Relaxed structures from a DFT study of Si on O's site in LiNbO3 (R3c)

They can include metastable forms and reference structures, such as a clean host or a free molecule. Learned potentials proposed many of the starting structures, and made any amorphous part.

A periodic cell (Li16Nb16O47Si, charge +1, net moment 1 μB), relaxed in HSE06:
80
Lattice="-5.1376 -8.8986 0 -10.2753 0 0 -5.1376 -2.9662 -9.2559" pbc="T T T"
Li -10.311 -2.99 -9.234
Nb -12.822 -10.599 -8.623
Nb -15.407 -6.067 -8.59
Nb -10.258 -5.938 -8.579
Nb -17.935 -10.308 -8.531
Li -10.229 -8.743 -8.438
O -14.637 -4.443 -7.824
O -14.34 -7.301 -7.691
O -9.207 -7.22 -7.675
O -6.682 -2.958 -7.69
O -14.459 -10.614 -7.59
O -17.31 -8.839 -7.633
O -11.908 -6.246 -7.628
O -6.695 -6.101 -7.611
O -9.726 -4.405 -7.609
O -11.906 -2.758 -7.614
O -9.424 -10.318 -7.447
O -11.823 -9.162 -7.223
Li -12.704 -4.509 -7.044
Li -15.338 -8.895 -6.925
Li -7.812 -4.513 -6.933
Si -10.641 -9.896 -6.28
Nb -5.069 -3.443 -6.314
Nb -12.795 -7.36 -6.155
Nb -7.733 -7.39 -6.186
Nb -10.254 -2.929 -6.241
O -16.076 -10.327 -5.31
O -13.853 -8.693 -5.314
O -16.339 -7.612 -5.327
O -13.553 -5.862 -5.33
O -8.382 -5.87 -5.335
O -6.18 -4.434 -5.253
O -11.324 -4.227 -5.297
O -13.831 -3.154 -5.299
O -8.65 -3.19 -5.297
O -8.622 -8.66 -5.202
O -11.27 -7.441 -5.15
Li -2.607 -1.509 -4.656
Li -15.423 -6.03 -4.622
Li -10.261 -5.846 -4.602
Li -7.902 -1.467 -4.486
Nb -15.449 -8.914 -3.958
Nb -12.812 -4.475 -3.927
Nb -7.742 -4.423 -3.878
Nb -10.265 -8.843 -3.846
O -11.938 -9.16 -3.059
O -6.789 -9.098 -2.988
O -14.818 -7.388 -2.988
O -9.61 -7.273 -2.957
O -6.775 -5.772 -2.954
O -11.885 -5.745 -2.966
O -4.231 -4.652 -2.991
O -9.372 -4.642 -2.978
O -12.247 -2.928 -2.99
O -7.07 -2.924 -3.023
O -9.286 -1.297 -3.028
O -4.174 -1.326 -3.046
Li -12.859 -7.431 -2.337
Li -7.686 -7.433 -2.346
Li -10.28 -2.946 -2.338
Li -5.133 -2.939 -2.336
Nb -5.138 -5.918 -1.745
Nb -2.531 -1.526 -1.664
Nb -10.213 -5.957 -1.577
Nb -7.739 -1.451 -1.575
O -8.716 -2.816 -0.773
O -8.368 -8.871 -0.692
O -13.507 -8.841 -0.678
O -11.323 -7.224 -0.656
O -10.928 -4.411 -0.696
O -3.622 -2.754 -0.69
O -11.225 -1.734 -0.735
O -6.115 -1.691 -0.675
O -6.158 -7.168 -0.596
O -13.873 -6.15 -0.61
O -8.664 -6.119 -0.581
O -5.768 -4.465 -0.59
Li -7.698 -4.371 -0.077
Li -2.609 -4.419 -0.059
Li -10.298 -0.068 -0.145

A periodic cell (Li16Nb16O47Si), relaxed in HSE06:
80
Lattice="-5.1376 -8.8986 0 -10.2753 0 0 -5.1376 -2.9662 -9.2559" pbc="T T T"
Li -20.478 -11.809 -9.253
Li -17.933 -7.424 -9.212
Nb -12.955 -10.526 -8.683
Nb -17.876 -10.379 -8.588
Nb -15.436 -5.85 -8.516
Nb -10.282 -5.929 -8.48
Li -10.121 -8.948 -8.244
O -9.25 -10.692 -7.806
O -14.511 -10.615 -7.672
O -14.399 -7.281 -7.66
O -11.797 -2.819 -7.662
O -6.743 -2.757 -7.7
O -17.338 -8.856 -7.612
O -9.275 -7.278 -7.631
O -11.908 -6.174 -7.586
O -6.756 -6.131 -7.639
O -14.784 -4.421 -7.579
O -9.62 -4.434 -7.616
O -12.135 -9.014 -7.5
Li -15.449 -8.916 -6.944
Li -7.658 -4.448 -6.876
Li -12.873 -4.326 -6.889
Nb -13.042 -7.33 -6.274
Nb -5.151 -2.764 -6.258
Nb -7.737 -7.452 -6.176
Nb -10.298 -2.964 -6.199
Si -11.293 -9.57 -6.081
O -13.883 -8.732 -5.352
O -11.307 -7.952 -5.421
O -16.061 -10.338 -5.319
O -16.324 -7.605 -5.314
O -13.521 -5.887 -5.282
O -8.347 -5.879 -5.347
O -11.291 -4.295 -5.338
O -6.227 -4.183 -5.273
O -8.702 -3.179 -5.287
O -13.701 -3.146 -5.237
O -8.585 -8.672 -5.134
Li -17.983 -10.386 -4.653
Li -5.211 -5.841 -4.696
Li -10.227 -5.865 -4.529
Li -7.908 -1.582 -4.432
Nb -7.635 -4.445 -3.96
Nb -15.441 -8.871 -3.902
Nb -12.88 -4.347 -3.936
Nb -10.219 -8.979 -3.76
O -9.652 -7.309 -3.078
O -6.767 -9.099 -2.987
O -14.746 -7.374 -3.005
O -6.693 -5.78 -3.012
O -11.841 -5.713 -3.04
O -9.34 -4.65 -3.026
O -4.213 -4.632 -2.997
O -7.093 -2.925 -2.981
O -4.137 -1.442 -2.962
O -9.277 -1.29 -3.012
O -11.893 -9.132 -2.944
O -12.134 -2.897 -2.948
Li -12.772 -7.406 -2.365
Li -7.739 -7.387 -2.428
Li -10.2 -2.985 -2.332
Li -5.187 -3.001 -2.289
Nb -10.269 -5.853 -1.658
Nb -5.127 -5.938 -1.667
Nb -2.527 -1.574 -1.591
Nb -7.704 -1.492 -1.568
O -8.394 -8.879 -0.767
O -11.276 -7.224 -0.753
O -13.449 -8.857 -0.741
O -6.112 -7.2 -0.667
O -8.634 -6.122 -0.711
O -10.911 -4.383 -0.707
O -8.722 -2.794 -0.686
O -6.068 -1.757 -0.664
O -13.82 -6.115 -0.646
O -5.748 -4.468 -0.631
O -3.528 -2.799 -0.648
O -11.188 -1.645 -0.648
Li -7.729 -4.427 -0.156
Li -5.198 -0.033 -0.011

A periodic cell (Li16Nb16O47Si, charge -1, net moment 1 μB), relaxed in HSE06:
80
Lattice="-5.1376 -8.8986 0 -10.2753 0 0 -5.1376 -2.9662 -9.2559" pbc="T T T"
Li -10.308 -2.987 -9.208
Nb -12.856 -10.569 -8.631
Nb -15.394 -6.071 -8.629
Nb -17.936 -10.388 -8.516
Nb -10.242 -5.93 -8.543
Li -10.172 -8.905 -8.135
O -14.7 -4.452 -7.801
O -6.698 -2.958 -7.788
O -9.321 -10.644 -7.748
O -14.337 -7.313 -7.693
O -9.228 -7.263 -7.671
O -11.894 -6.256 -7.651
O -6.712 -6.135 -7.674
O -14.544 -10.626 -7.592
O -17.33 -8.867 -7.601
O -9.65 -4.444 -7.613
O -11.843 -2.841 -7.648
O -11.913 -9.135 -7.226
Li -12.699 -4.505 -6.973
Li -15.352 -8.899 -6.909
Li -7.707 -4.508 -6.933
Nb -5.01 -3.261 -6.358
Nb -7.713 -7.414 -6.2
Nb -12.845 -7.35 -6.158
Nb -10.258 -2.894 -6.227
Si -11.232 -9.968 -5.92
O -13.546 -5.832 -5.351
O -8.334 -5.826 -5.376
O -16.091 -10.326 -5.295
O -13.892 -8.682 -5.325
O -16.312 -7.593 -5.32
O -11.304 -4.266 -5.339
O -6.134 -4.323 -5.319
O -8.662 -3.164 -5.295
O -13.749 -3.14 -5.326
O -8.593 -8.588 -5.154
O -11.287 -7.446 -5.184
Li -7.782 -10.368 -4.621
Li -10.231 -5.882 -4.603
Li -5.143 -5.928 -4.595
Li -7.947 -1.532 -4.36
Nb -15.461 -8.87 -3.918
Nb -10.327 -8.936 -3.933
Nb -12.807 -4.43 -3.919
Nb -7.711 -4.434 -3.915
O -4.18 -1.386 -3.096
O -6.809 -9.075 -3.002
O -14.779 -7.365 -3.005
O -9.661 -7.24 -3.009
O -6.718 -5.759 -3.011
O -11.879 -5.72 -2.979
O -9.328 -4.624 -3.008
O -4.209 -4.646 -3.034
O -12.204 -2.906 -3.029
O -7.073 -2.899 -3.044
O -9.319 -1.277 -3.013
O -11.952 -9.071 -2.828
Li -7.746 -7.414 -2.426
Li -12.829 -7.406 -2.269
Li -10.249 -2.959 -2.283
Li -5.131 -2.984 -2.348
Nb -5.119 -5.933 -1.657
Nb -10.207 -6.01 -1.628
Nb -2.585 -1.514 -1.639
Nb -7.682 -1.408 -1.588
O -8.429 -8.901 -0.753
O -8.734 -2.802 -0.762
O -11.261 -1.714 -0.752
O -13.505 -8.845 -0.684
O -11.283 -7.233 -0.687
O -6.089 -7.186 -0.653
O -5.777 -4.463 -0.651
O -10.911 -4.401 -0.734
O -3.61 -2.821 -0.723
O -13.808 -6.121 -0.648
O -8.623 -6.129 -0.642
O -6.089 -1.73 -0.638
Li -7.702 -4.35 -0.123
Li -12.82 -4.438 -0.017
Li -10.246 -0.048 -0.019

A periodic cell (Li16Nb16O47Si, charge -2), relaxed in HSE06:
80
Lattice="-5.1376 -8.8986 0 -10.2753 0 0 -5.1376 -2.9662 -9.2559" pbc="T T T"
Nb -12.933 -10.562 -8.716
Nb -17.889 -10.381 -8.552
Nb -15.382 -6.012 -8.593
Nb -10.256 -5.933 -8.545
O -6.727 -2.876 -7.793
O -9.255 -10.674 -7.732
O -14.483 -10.629 -7.659
O -14.327 -7.262 -7.655
O -9.2 -7.236 -7.701
O -6.742 -6.155 -7.652
O -14.723 -4.462 -7.708
O -11.805 -2.838 -7.667
O -17.3 -8.876 -7.62
O -11.871 -6.271 -7.634
O -9.632 -4.443 -7.643
O -12.067 -9.134 -7.396
Li -9.885 -8.927 -7.313
Li -15.318 -8.873 -6.942
Li -12.841 -4.515 -6.935
Li -7.687 -4.475 -6.941
Nb -5.12 -3.046 -6.322
Nb -7.676 -7.369 -6.217
Nb -10.298 -2.953 -6.199
Nb -12.736 -7.452 -6.111
Si -11.533 -10 -5.987
O -8.334 -5.846 -5.359
O -16.08 -10.348 -5.328
O -13.964 -8.716 -5.312
O -8.673 -8.646 -5.34
O -16.35 -7.575 -5.283
O -13.5 -5.949 -5.282
O -11.263 -4.293 -5.344
O -6.165 -4.305 -5.328
O -13.684 -3.229 -5.298
O -8.682 -3.18 -5.3
O -11.143 -7.226 -5.182
Li -7.828 -10.383 -4.649
Li -5.13 -5.912 -4.634
Li -10.171 -5.792 -4.55
Li -8.02 -1.576 -4.33
Nb -10.445 -8.938 -4.17
Nb -15.423 -8.854 -3.897
Nb -12.881 -4.425 -3.949
Nb -7.657 -4.442 -3.915
O -4.097 -1.29 -3.057
O -6.782 -9.079 -3.022
O -14.765 -7.364 -2.991
O -9.621 -7.291 -2.98
O -6.707 -5.77 -3.004
O -11.858 -5.701 -2.959
O -4.228 -4.659 -3.012
O -9.315 -4.635 -3.039
O -12.164 -2.928 -3.024
O -7.08 -2.915 -3.017
O -9.325 -1.305 -2.982
O -11.952 -9.091 -2.931
Li -7.753 -7.432 -2.449
Li -5.125 -2.893 -2.432
Li -12.804 -7.392 -2.297
Li -10.278 -2.988 -2.249
Nb -10.216 -6.029 -1.707
Nb -2.634 -1.552 -1.732
Nb -5.134 -5.927 -1.578
Nb -7.686 -1.419 -1.594
O -8.425 -8.884 -0.745
O -13.493 -8.843 -0.704
O -11.278 -7.259 -0.711
O -6.124 -7.255 -0.709
O -13.779 -6.119 -0.674
O -8.598 -6.135 -0.669
O -5.809 -4.451 -0.673
O -10.832 -4.413 -0.71
O -8.691 -2.774 -0.728
O -3.624 -2.826 -0.749
O -11.284 -1.722 -0.74
O -6.081 -1.717 -0.658
Li -12.781 -4.425 -0.047
Li -7.745 -4.378 -0.026
Li -10.279 -0.076 -0.02
Li -5.185 -0.041 -0.022

A periodic cell (Li16Nb16O47Si, charge +1, net moment 1 μB), relaxed in HSE06:
80
Lattice="-5.1376 -8.8986 0 -10.2753 0 0 -5.1376 -2.9662 -9.2559" pbc="T T T"
Li -12.895 -7.365 -9.222
Nb -17.852 -10.366 -8.615
Nb -15.422 -5.86 -8.553
Nb -12.913 -10.323 -8.545
Nb -10.288 -5.932 -8.519
Li -10.329 -8.871 -8.088
O -14.352 -4.324 -7.931
O -17.325 -8.897 -7.663
O -11.81 -2.77 -7.654
O -14.482 -10.585 -7.608
O -12.226 -8.876 -7.591
O -9.335 -7.272 -7.623
O -14.461 -7.166 -7.612
O -11.931 -6.168 -7.636
O -6.896 -6.231 -7.602
O -9.699 -4.405 -7.626
O -6.747 -2.898 -7.649
O -9.336 -10.467 -7.506
Li -12.689 -4.441 -6.982
Li -15.393 -8.843 -6.903
Li -7.929 -4.556 -6.903
Nb -5.329 -3.617 -6.658
Nb -7.668 -7.335 -6.287
Nb -12.865 -7.342 -6.192
Nb -10.286 -2.948 -6.186
Si -9.477 -10.327 -5.82
O -8.562 -8.994 -5.388
O -13.555 -5.745 -5.37
O -13.912 -2.926 -5.406
O -16.011 -10.323 -5.296
O -13.865 -8.672 -5.32
O -16.384 -7.639 -5.303
O -8.451 -5.967 -5.287
O -6.207 -4.536 -5.293
O -11.348 -4.223 -5.331
O -8.644 -3.223 -5.34
O -11.306 -7.501 -5.225
Li -15.411 -6.014 -4.591
Li -10.311 -5.883 -4.606
Li -7.88 -1.506 -4.54
Li -12.587 -1.463 -4.357
Nb -15.407 -8.868 -3.883
Nb -10.374 -8.812 -3.904
Nb -7.718 -4.49 -3.885
Nb -12.9 -4.429 -3.898
O -11.98 -9.237 -3.114
O -6.735 -9.098 -2.965
O -14.773 -7.33 -3.011
O -9.604 -7.268 -2.987
O -11.927 -5.704 -2.995
O -9.393 -4.621 -3.014
O -4.271 -4.614 -3.006
O -7.086 -2.967 -3.04
O -12.249 -2.899 -3.036
O -9.294 -1.307 -3.016
O -6.778 -5.796 -2.931
O -4.117 -1.234 -2.841
Li -12.85 -7.463 -2.354
Li -5.149 -2.877 -2.374
Li -7.759 -7.457 -2.318
Li -10.317 -2.928 -2.287
Nb -10.243 -5.887 -1.64
Nb -5.16 -5.9 -1.619
Nb -7.724 -1.504 -1.579
Nb -2.68 -1.491 -1.57
O -13.47 -8.821 -0.776
O -8.709 -2.832 -0.76
O -11.309 -7.24 -0.741
O -10.903 -4.421 -0.677
O -11.217 -1.718 -0.689
O -6.086 -1.716 -0.7
O -8.321 -8.83 -0.641
O -6.105 -7.198 -0.604
O -13.858 -6.122 -0.621
O -8.655 -6.133 -0.624
O -5.806 -4.452 -0.623
O -3.587 -2.828 -0.642
Li -15.413 -8.91 -0.371
Li -12.829 -4.441 -0.005
Li -5.122 -0.031 -0.022

A periodic cell (Li16Nb16O47Si, charge +6), relaxed in DD-RSH-CAM:
80
Lattice="-5.1376 -8.8986 0 -10.2753 0 0 -5.1376 -2.9662 -9.2559" pbc="T T T"
Li -12.821 -7.411 -9.185
Nb -17.935 -10.401 -9.03
Nb -15.44 -6.127 -8.625
Nb -12.939 -10.334 -8.483
Nb -10.363 -5.929 -8.507
O -14.514 -10.587 -7.571
O -12.253 -8.855 -7.624
Li -10.265 -8.872 -7.551
O -14.426 -7.257 -7.636
O -9.312 -7.158 -7.596
O -6.783 -6.282 -7.609
O -11.946 -6.224 -7.603
O -14.712 -4.532 -7.599
O -9.864 -4.309 -7.627
O -6.642 -2.704 -7.557
O -12.165 -2.62 -7.476
O -9.292 -10.511 -7.405
O -17.546 -9.085 -7.436
Li -12.752 -4.574 -6.974
Li -7.844 -4.414 -7.048
Li -15.46 -8.902 -6.936
Nb -5.088 -3.225 -6.562
Si -18.15 -10.363 -6.355
Nb -12.857 -7.461 -6.167
Nb -7.705 -7.356 -6.248
Nb -10.363 -2.997 -6.218
O -16.564 -10.394 -5.45
O -8.615 -9.038 -5.374
O -13.768 -2.784 -5.424
O -13.965 -8.72 -5.321
O -11.228 -7.79 -5.272
O -16.43 -7.634 -5.29
O -13.433 -5.914 -5.297
O -8.362 -5.907 -5.299
O -11.372 -4.268 -5.323
O -6.15 -4.114 -5.293
O -8.801 -3.166 -5.27
Li -10.342 -5.91 -4.805
Li -15.352 -5.904 -4.621
Li -13.186 -10.333 -4.505
Li -2.584 -1.507 -4.053
Nb -7.676 -4.43 -3.966
Nb -15.506 -8.805 -3.867
Nb -10.187 -8.817 -3.814
Nb -12.809 -4.471 -3.834
O -11.839 -9.207 -3.106
O -9.33 -1.251 -3.064
O -14.84 -7.367 -2.982
O -11.839 -5.769 -2.986
O -6.714 -5.687 -3.011
O -9.344 -4.68 -2.979
O -4.202 -4.677 -3.048
O -7.166 -2.911 -3.021
O -6.778 -9.135 -2.893
Li -12.849 -7.478 -2.929
O -9.588 -7.368 -2.948
O -12.264 -2.949 -2.919
O -4.138 -1.282 -2.939
Li -10.319 -2.848 -2.456
Li -5.093 -2.935 -2.37
Li -7.655 -7.447 -2.219
Nb -10.165 -5.823 -1.682
Nb -5.237 -5.855 -1.615
Nb -7.727 -1.582 -1.637
Nb -2.598 -1.491 -1.451
O -13.56 -8.856 -0.756
O -11.244 -7.277 -0.704
O -6.17 -7.149 -0.698
O -8.684 -6.153 -0.651
O -5.787 -4.372 -0.668
O -8.773 -2.8 -0.717
O -6.183 -1.687 -0.674
O -8.307 -8.844 -0.591
O -13.844 -6.085 -0.606
O -10.966 -4.468 -0.648
O -3.647 -2.743 -0.602
O -11.253 -1.731 -0.594
Li -15.527 -8.889 -0.549
Li -5.051 -0.067 -0.085
Li -2.718 -4.368 -0.035

A periodic cell (Li16Nb16O47Si, charge +5, net moment 1 μB), relaxed in DD-RSH-CAM:
80
Lattice="-5.1376 -8.8986 0 -10.2753 0 0 -5.1376 -2.9662 -9.2559" pbc="T T T"
Li -12.834 -7.425 -9.186
Nb -17.97 -10.423 -9.028
Nb -15.381 -6.098 -8.648
Nb -12.934 -10.334 -8.481
Nb -10.371 -5.922 -8.509
O -14.514 -10.58 -7.567
O -12.241 -8.857 -7.629
O -14.399 -7.276 -7.621
O -9.343 -7.159 -7.582
O -6.835 -6.268 -7.578
O -11.953 -6.202 -7.609
O -14.677 -4.494 -7.555
O -9.865 -4.304 -7.624
O -6.648 -2.7 -7.556
Li -10.272 -8.855 -7.473
O -12.16 -2.603 -7.465
O -9.279 -10.503 -7.421
O -17.548 -9.064 -7.413
Li -12.761 -4.549 -6.975
Li -7.825 -4.429 -7.016
Li -15.461 -8.876 -6.949
Nb -5.092 -3.223 -6.536
Si -18.159 -10.34 -6.344
Nb -7.674 -7.306 -6.309
Nb -12.882 -7.454 -6.182
Nb -10.364 -2.985 -6.217
O -16.563 -10.385 -5.436
O -8.648 -9.072 -5.354
O -13.765 -2.781 -5.416
O -13.961 -8.717 -5.313
O -11.232 -7.794 -5.297
O -16.433 -7.637 -5.273
O -13.439 -5.909 -5.29
O -8.377 -5.873 -5.289
O -11.372 -4.265 -5.324
O -6.158 -4.143 -5.301
O -8.81 -3.145 -5.265
Li -10.335 -5.922 -4.786
Li -15.375 -5.9 -4.631
Li -13.178 -10.328 -4.509
Nb -7.718 -4.467 -3.963
Li -2.598 -1.512 -4.048
Nb -15.519 -8.804 -3.869
Nb -10.16 -8.815 -3.848
Nb -12.808 -4.48 -3.837
O -11.828 -9.21 -3.141
O -9.327 -1.248 -3.069
O -14.843 -7.368 -2.981
O -9.576 -7.368 -2.985
O -11.842 -5.791 -3.005
O -6.716 -5.694 -2.999
O -9.347 -4.68 -2.973
O -4.202 -4.676 -3.045
O -7.149 -2.917 -3.043
O -6.78 -9.137 -2.885
Li -12.849 -7.505 -2.948
O -12.264 -2.958 -2.924
O -4.133 -1.281 -2.919
Li -10.309 -2.869 -2.44
Li -5.091 -2.937 -2.382
Li -7.674 -7.438 -2.22
Nb -7.691 -1.6 -1.685
Nb -5.24 -5.857 -1.614
Nb -10.207 -5.837 -1.647
Nb -2.605 -1.499 -1.448
O -13.556 -8.853 -0.766
O -11.252 -7.297 -0.69
O -6.167 -7.157 -0.698
O -10.99 -4.493 -0.697
O -5.79 -4.376 -0.669
O -8.716 -2.783 -0.741
O -6.149 -1.684 -0.694
Li -15.523 -8.904 -0.55
O -8.307 -8.855 -0.581
O -8.686 -6.167 -0.65
O -13.841 -6.079 -0.606
O -3.634 -2.761 -0.593
O -11.246 -1.738 -0.614
Li -5.058 -0.066 -0.089
Li -2.689 -4.368 -0.025

A periodic cell (Li16Nb16O47Si, charge +4), relaxed in DD-RSH-CAM:
80
Lattice="-5.1376 -8.8986 0 -10.2753 0 0 -5.1376 -2.9662 -9.2559" pbc="T T T"
Nb -17.882 -10.306 -8.618
Nb -12.952 -10.292 -8.613
Nb -15.381 -5.959 -8.526
Nb -10.295 -5.887 -8.463
O -14.525 -10.595 -7.668
O -9.37 -10.445 -7.652
O -12.247 -8.895 -7.679
O -17.369 -8.8 -7.671
O -11.907 -2.702 -7.654
O -14.365 -7.259 -7.644
O -9.231 -7.159 -7.622
O -11.881 -6.181 -7.58
O -6.693 -6.13 -7.648
O -14.671 -4.506 -7.56
O -9.706 -4.363 -7.606
O -6.817 -2.796 -7.623
Li -10.294 -8.697 -7.135
Li -12.769 -4.471 -6.972
Li -7.795 -4.492 -7.027
Li -15.432 -8.875 -6.936
Nb -5.161 -2.894 -6.773
Nb -12.924 -7.439 -6.222
Nb -7.69 -7.45 -6.233
Nb -10.258 -2.877 -6.23
O -11.214 -7.84 -5.384
O -8.255 -5.83 -5.372
O -16.061 -10.307 -5.341
O -13.896 -8.732 -5.33
O -8.711 -8.684 -5.318
O -16.36 -7.646 -5.334
O -13.418 -5.967 -5.26
O -11.391 -4.186 -5.348
O -8.707 -3.164 -5.298
O -5.999 -4.204 -5.226
O -13.95 -3.187 -5.229
Li -10.272 -5.886 -4.764
Li -7.744 -10.364 -4.733
Li -15.386 -5.96 -4.741
Li -7.897 -1.48 -4.551
Si -5.129 -3.064 -4.202
Nb -10.324 -8.812 -3.951
Nb -7.689 -4.535 -3.985
Nb -12.763 -4.369 -3.97
Nb -15.444 -8.875 -3.91
O -4.46 -1.649 -3.367
O -6.686 -2.952 -3.27
O -4.383 -4.299 -3.18
O -11.925 -9.138 -3.081
O -6.796 -9.164 -3.015
O -9.675 -7.409 -3.013
O -14.857 -7.345 -3.023
O -11.854 -5.696 -3.012
O -6.734 -5.749 -3.004
O -9.299 -4.669 -3.021
O -12.216 -2.912 -2.984
O -9.246 -1.268 -3.025
Li -12.911 -7.355 -2.4
Li -10.176 -2.932 -2.366
Li -7.719 -7.464 -2.339
Li -5.128 -2.927 -1.848
Nb -5.204 -5.892 -1.587
Nb -10.303 -5.848 -1.643
Nb -7.684 -1.41 -1.588
Nb -2.474 -1.506 -1.537
O -8.331 -8.867 -0.776
O -13.823 -6.111 -0.782
O -8.676 -2.751 -0.777
Li -15.39 -8.825 -0.675
O -13.459 -8.833 -0.725
O -11.31 -7.173 -0.715
O -6.16 -7.189 -0.709
O -8.682 -6.165 -0.715
O -10.865 -4.373 -0.714
O -5.754 -4.373 -0.671
O -3.577 -2.73 -0.686
O -6.078 -1.688 -0.685
O -11.174 -1.648 -0.649
Li -10.251 -8.91 -0.058
Li -7.685 -4.395 -0.041
Li -2.624 -4.402 -0.03

A periodic cell (Li16Nb16O47Si, charge +3, net moment 1 μB), relaxed in DD-RSH-CAM:
80
Lattice="-5.1376 -8.8986 0 -10.2753 0 0 -5.1376 -2.9662 -9.2559" pbc="T T T"
Nb -17.925 -10.377 -8.65
Nb -12.953 -10.284 -8.614
Nb -15.383 -5.952 -8.538
Nb -10.299 -5.885 -8.456
O -14.529 -10.582 -7.672
O -12.252 -8.889 -7.67
O -9.442 -10.436 -7.589
O -17.38 -8.729 -7.628
O -14.374 -7.246 -7.64
O -9.258 -7.145 -7.599
O -11.895 -6.167 -7.58
O -6.688 -6.092 -7.636
O -14.671 -4.472 -7.596
O -9.7 -4.358 -7.614
O -6.847 -2.801 -7.621
O -11.903 -2.74 -7.645
Li -10.287 -8.704 -7.1
Li -15.453 -8.874 -6.963
Li -12.783 -4.456 -6.984
Li -7.811 -4.497 -7.019
Nb -5.19 -2.886 -6.749
Nb -7.643 -7.508 -6.285
Nb -12.921 -7.432 -6.219
Nb -10.274 -2.872 -6.241
O -11.214 -7.819 -5.387
O -8.254 -5.814 -5.37
O -16.071 -10.301 -5.347
O -13.891 -8.728 -5.333
O -8.709 -8.682 -5.302
O -16.342 -7.633 -5.304
O -13.43 -5.963 -5.255
O -11.387 -4.189 -5.342
O -8.714 -3.153 -5.316
O -5.998 -4.203 -5.208
O -13.959 -3.188 -5.211
Li -7.752 -10.363 -4.756
Li -10.248 -5.887 -4.778
Li -15.392 -5.957 -4.716
Li -7.882 -1.483 -4.575
Si -5.141 -3.052 -4.182
Nb -10.297 -8.813 -3.966
Nb -7.712 -4.571 -4.014
Nb -12.764 -4.371 -3.966
Nb -15.445 -8.874 -3.909
O -4.435 -1.64 -3.334
O -4.383 -4.298 -3.164
O -6.687 -2.94 -3.249
O -11.912 -9.14 -3.114
O -9.245 -1.29 -3.054
O -6.797 -9.162 -3.02
O -14.845 -7.353 -3.015
O -9.67 -7.393 -3.027
O -6.723 -5.754 -2.996
O -11.861 -5.695 -3.009
O -9.291 -4.647 -3.031
O -12.213 -2.914 -2.981
Li -12.9 -7.382 -2.413
Li -10.176 -2.948 -2.364
Li -7.715 -7.449 -2.344
Li -5.125 -2.945 -1.837
Nb -10.31 -5.87 -1.627
Nb -5.206 -5.899 -1.584
Nb -7.667 -1.446 -1.638
Nb -2.488 -1.503 -1.543
O -13.435 -8.854 -0.796
O -8.347 -8.864 -0.785
O -13.816 -6.109 -0.79
O -8.68 -2.752 -0.777
O -11.233 -7.164 -0.717
O -6.148 -7.206 -0.7
O -8.647 -6.15 -0.723
O -10.867 -4.358 -0.714
O -5.754 -4.384 -0.659
O -3.574 -2.735 -0.678
O -6.076 -1.702 -0.693
O -11.186 -1.637 -0.658
Li -15.365 -8.84 -0.609
Li -7.687 -4.391 -0.054
Li -10.265 -8.91 -0.048
Li -2.603 -4.425 -0.024

A periodic cell (Li16Nb16O47Si, charge +2), relaxed in DD-RSH-CAM:
80
Lattice="-5.1376 -8.8986 0 -10.2753 0 0 -5.1376 -2.9662 -9.2559" pbc="T T T"
Li -12.883 -7.361 -9.234
Li -7.725 -7.384 -9.246
Nb -17.847 -10.348 -8.61
Nb -12.92 -10.326 -8.565
Nb -15.394 -5.86 -8.495
Nb -10.296 -5.938 -8.521
Li -10.334 -8.851 -8.075
O -14.364 -4.322 -7.893
O -17.326 -8.893 -7.668
O -9.312 -7.251 -7.653
O -6.749 -2.884 -7.683
O -11.809 -2.744 -7.662
O -14.463 -10.614 -7.622
O -12.271 -8.869 -7.629
O -14.453 -7.144 -7.572
O -11.908 -6.195 -7.617
O -6.883 -6.243 -7.588
O -9.719 -4.412 -7.628
O -9.333 -10.434 -7.499
Li -12.681 -4.441 -7.004
Li -15.387 -8.855 -6.888
Li -7.962 -4.573 -6.906
Nb -5.356 -3.59 -6.664
Nb -7.657 -7.349 -6.284
Nb -12.825 -7.379 -6.175
Nb -10.295 -2.951 -6.199
Si -9.451 -10.311 -5.837
O -8.536 -9.013 -5.391
O -13.93 -2.909 -5.431
O -15.975 -10.327 -5.299
O -13.865 -8.664 -5.314
O -16.383 -7.645 -5.304
O -8.43 -5.99 -5.284
O -13.479 -5.811 -5.336
O -6.208 -4.509 -5.291
O -11.368 -4.2 -5.336
O -8.67 -3.257 -5.341
O -11.261 -7.636 -5.229
Li -15.406 -6.007 -4.594
Li -10.296 -5.919 -4.635
Li -7.926 -1.521 -4.508
Li -12.546 -1.481 -4.376
Nb -15.414 -8.862 -3.893
Nb -7.711 -4.487 -3.891
Nb -12.884 -4.439 -3.898
Nb -10.343 -8.838 -3.782
O -11.967 -9.184 -3.052
O -6.742 -9.129 -2.987
O -14.807 -7.341 -3.004
O -9.637 -7.312 -3.008
O -11.898 -5.679 -2.988
O -9.384 -4.671 -3.003
O -4.248 -4.643 -3.022
O -7.132 -2.952 -3.044
O -12.29 -2.889 -3.033
O -9.285 -1.275 -3.006
O -6.767 -5.769 -2.931
O -4.187 -1.249 -2.941
Li -5.172 -2.918 -2.368
Li -12.887 -7.432 -2.311
Li -7.741 -7.445 -2.342
Li -10.297 -2.92 -2.307
Nb -5.16 -5.903 -1.618
Nb -10.266 -5.825 -1.605
Nb -7.744 -1.501 -1.559
Nb -2.609 -1.486 -1.552
O -13.467 -8.832 -0.75
O -8.334 -8.831 -0.708
O -11.323 -7.203 -0.742
O -10.903 -4.402 -0.659
O -8.74 -2.803 -0.735
O -3.598 -2.771 -0.67
O -11.25 -1.703 -0.678
O -6.114 -1.736 -0.698
O -6.121 -7.186 -0.62
O -8.686 -6.15 -0.646
O -13.863 -6.143 -0.634
O -5.777 -4.45 -0.629
Li -15.406 -8.882 -0.38
Li -5.13 -0.044 -0.015
